Relaxed structures: Nb2Rh9Zn

The amount of Ti in Nb2Rh9Zn was varied, by putting it in place of one Nb atom in cells of 48 and 24 atoms. In each cell the atoms and the lattice relaxed.

Nb2Rh9Zn (P4/mmm), relaxed in PBEsol:
{"group": "P4/mmm", "cell": {"a": 3.831, "c": 11.442}, "sites": [["Nb", "2g", 0, 0, 0.3279], ["Rh", "1c", 0.5, 0.5, 0], ["Rh", "2e", 0, 0.5, 0.5], ["Rh", "2h", 0.5, 0.5, 0.3336], ["Rh", "4i", 0, 0.5, 0.166], ["Zn", "1a", 0, 0, 0]]}

Nb2Rh9Zn (P4/mmm), relaxed in HSE06:
{"group": "P4/mmm", "cell": {"a": 3.837, "c": 11.442}, "sites": [["Nb", "2g", 0, 0, 0.3277], ["Rh", "1c", 0.5, 0.5, 0], ["Rh", "2e", 0, 0.5, 0.5], ["Rh", "2h", 0.5, 0.5, 0.334], ["Rh", "4i", 0, 0.5, 0.1671], ["Zn", "1a", 0, 0, 0]]}

Nb2Rh9Zn (P4/mmm), relaxed in HSEsol:
{"group": "P4/mmm", "cell": {"a": 3.808, "c": 11.352}, "sites": [["Nb", "2g", 0, 0, 0.3276], ["Rh", "1c", 0.5, 0.5, 0], ["Rh", "2e", 0, 0.5, 0.5], ["Rh", "2h", 0.5, 0.5, 0.3338], ["Rh", "4i", 0, 0.5, 0.1665], ["Zn", "1a", 0, 0, 0]]}

Ti substituting for Nb in Nb2Rh9Zn (P4/mmm), 12.5% Ti, relaxed in r2SCAN:
{"group": "I4mm", "cell": {"a": 7.696, "c": 22.974}, "sites": [["Nb", "2a", 0, 0, 0.3361], ["Nb", "2a", 0, 0, 0.6639], ["Nb", "2a", 0, 0, 0.8363], ["Nb", "4b", 0, 0.5, 0.1638], ["Nb", "4b", 0, 0.5, 0.3356], ["Rh", "8c", 0.2493, 0.2493, 0.1668], ["Rh", "8c", 0.2497, 0.2497, 0.0002], ["Rh", "8c", 0.2499, 0.2499, 0.3331], ["Rh", "8d", 0, 0.2487, "1/12"], ["Rh", "8d", 0, 0.2491, 0.2497], ["Rh", "8d", 0, 0.25, 0.7499], ["Rh", "8d", 0, 0.25, 0.5829], ["Rh", "8d", 0, 0.2502, 0.917], ["Rh", "8d", 0, 0.2502, 0.4171], ["Ti", "2a", 0, 0, 0.1635], ["Zn", "2a", 0, 0, 0], ["Zn", "2a", 0, 0, 0.4999], ["Zn", "4b", 0, 0.5, 0.0005]]}

Ti substituting for Nb in Nb2Rh9Zn (P4/mmm), 12.5% Ti, relaxed in PBEsol:
{"group": "I4mm", "cell": {"a": 7.651, "c": 22.875}, "sites": [["Nb", "2a", 0, 0, 0.3359], ["Nb", "2a", 0, 0, 0.6641], ["Nb", "2a", 0, 0, 0.836], ["Nb", "4b", 0, 0.5, 0.164], ["Nb", "4b", 0, 0.5, 0.3354], ["Rh", "8c", 0.2492, 0.2492, 0.1668], ["Rh", "8c", 0.2497, 0.2497, 0.0002], ["Rh", "8c", 0.2499, 0.2499, 0.3332], ["Rh", "8d", 0, 0.2487, 0.0833], ["Rh", "8d", 0, 0.2491, 0.2497], ["Rh", "8d", 0, 0.25, 0.7499], ["Rh", "8d", 0, 0.2501, 0.583], ["Rh", "8d", 0, 0.2502, 0.917], ["Rh", "8d", 0, 0.2502, 0.4171], ["Ti", "2a", 0, 0, 0.1637], ["Zn", "2a", 0, 0, 0], ["Zn", "2a", 0, 0, 0.4999], ["Zn", "4b", 0, 0.5, 0.0005]]}

Ti substituting for Nb in Nb2Rh9Zn (P4/mmm), 12.5% Ti, relaxed in HSE06:
{"group": "I4mm", "cell": {"a": 7.665, "c": 22.866}, "sites": [["Nb", "2a", 0, 0, 0.3359], ["Nb", "2a", 0, 0, 0.6641], ["Nb", "2a", 0, 0, 0.8362], ["Nb", "4b", 0, 0.5, 0.1639], ["Nb", "4b", 0, 0.5, 0.3355], ["Rh", "8c", 0.2496, 0.2496, 0.167], ["Rh", "8c", 0.2497, 0.2497, 0.0001], ["Rh", "8c", 0.2499, 0.2499, 0.333], ["Rh", "8d", 0, 0.2488, 0.0839], ["Rh", "8d", 0, 0.2493, 0.2498], ["Rh", "8d", 0, 0.25, 0.75], ["Rh", "8d", 0, 0.2501, 0.5835], ["Rh", "8d", 0, 0.2502, 0.9164], ["Rh", "8d", 0, 0.2502, 0.4165], ["Ti", "2a", 0, 0, 0.1635], ["Zn", "2a", 0, 0, 0], ["Zn", "2a", 0, 0, 0.4999], ["Zn", "4b", 0, 0.5, 0.0005]]}

Ti substituting for Nb in Nb2Rh9Zn (P4/mmm), 12.5% Ti, relaxed in HSEsol:
{"group": "I4mm", "cell": {"a": 7.607, "c": 22.688}, "sites": [["Nb", "2a", 0, 0, 0.3359], ["Nb", "2a", 0, 0, 0.6641], ["Nb", "2a", 0, 0, 0.8362], ["Nb", "4b", 0, 0.5, 0.1639], ["Nb", "4b", 0, 0.5, 0.3355], ["Rh", "8c", 0.2494, 0.2494, 0.1669], ["Rh", "8c", 0.2497, 0.2497, 0.0001], ["Rh", "8c", 0.2499, 0.2499, 0.3331], ["Rh", "8d", 0, 0.2487, 0.0836], ["Rh", "8d", 0, 0.2492, 0.2497], ["Rh", "8d", 0, 0.25, 0.7499], ["Rh", "8d", 0, 0.2501, 0.5832], ["Rh", "8d", 0, 0.2502, 0.9168], ["Rh", "8d", 0, 0.2502, 0.4168], ["Ti", "2a", 0, 0, 0.1635], ["Zn", "2a", 0, 0, 0], ["Zn", "2a", 0, 0, 0.4999], ["Zn", "4b", 0, 0.5, 0.0005]]}

Ti substituting for Nb in Nb2Rh9Zn (P4/mmm), 25% Ti, relaxed in r2SCAN:
{"group": "I4mm", "cell": {"a": 5.431, "c": 23.0}, "sites": [["Nb", "2a", 0, 0, 0.336], ["Nb", "2a", 0, 0, 0.6637], ["Nb", "2a", 0, 0, 0.8353], ["Rh", "4b", 0, 0.5, 0.0003], ["Rh", "4b", 0, 0.5, 0.1669], ["Rh", "4b", 0, 0.5, 0.3331], ["Rh", "8c", 0.2487, 0.2487, 0.0834], ["Rh", "8c", 0.2492, 0.2492, 0.2496], ["Rh", "8c", 0.25, 0.25, 0.417], ["Ti", "2a", 0, 0, 0.1636], ["Zn", "2a", 0, 0, 0.0001], ["Zn", "2a", 0, 0, 0.5009]]}

Ti substituting for Nb in Nb2Rh9Zn (P4/mmm), 25% Ti, relaxed in PBEsol:
{"group": "I4mm", "cell": {"a": 5.4, "c": 22.893}, "sites": [["Nb", "2a", 0, 0, 0.3358], ["Nb", "2a", 0, 0, 0.6639], ["Nb", "2a", 0, 0, 0.8351], ["Rh", "4b", 0, 0.5, 0.0003], ["Rh", "4b", 0, 0.5, 0.1668], ["Rh", "4b", 0, 0.5, 0.3331], ["Rh", "8c", 0.2487, 0.2487, 0.0834], ["Rh", "8c", 0.2492, 0.2492, 0.2496], ["Rh", "8c", 0.2499, 0.2499, 0.417], ["Ti", "2a", 0, 0, 0.1638], ["Zn", "2a", 0, 0, 0.0001], ["Zn", "2a", 0, 0, 0.5009]]}

Ti substituting for Nb in Nb2Rh9Zn (P4/mmm), 25% Ti, relaxed in HSE06:
{"group": "I4mm", "cell": {"a": 5.406, "c": 22.914}, "sites": [["Nb", "2a", 0, 0, 0.3358], ["Nb", "2a", 0, 0, 0.6639], ["Nb", "2a", 0, 0, 0.8352], ["Rh", "4b", 0, 0.5, 0.0002], ["Rh", "4b", 0, 0.5, 0.1671], ["Rh", "4b", 0, 0.5, 0.3329], ["Rh", "8c", 0.2489, 0.2489, 0.0839], ["Rh", "8c", 0.2494, 0.2494, 0.2497], ["Rh", "8c", 0.2499, 0.2499, 0.4164], ["Ti", "2a", 0, 0, 0.1637], ["Zn", "2a", 0, 0, 0], ["Zn", "2a", 0, 0, 0.5007]]}

Ti substituting for Nb in Nb2Rh9Zn (P4/mmm), 25% Ti, relaxed in HSEsol:
{"group": "I4mm", "cell": {"a": 5.365, "c": 22.732}, "sites": [["Nb", "2a", 0, 0, 0.3358], ["Nb", "2a", 0, 0, 0.6639], ["Nb", "2a", 0, 0, 0.8352], ["Rh", "4b", 0, 0.5, 0.0003], ["Rh", "4b", 0, 0.5, 0.167], ["Rh", "4b", 0, 0.5, 0.333], ["Rh", "8c", 0.2489, 0.2489, 0.0837], ["Rh", "8c", 0.2493, 0.2493, 0.2496], ["Rh", "8c", 0.2499, 0.2499, 0.4167], ["Ti", "2a", 0, 0, 0.1637], ["Zn", "2a", 0, 0, 0], ["Zn", "2a", 0, 0, 0.5008]]}
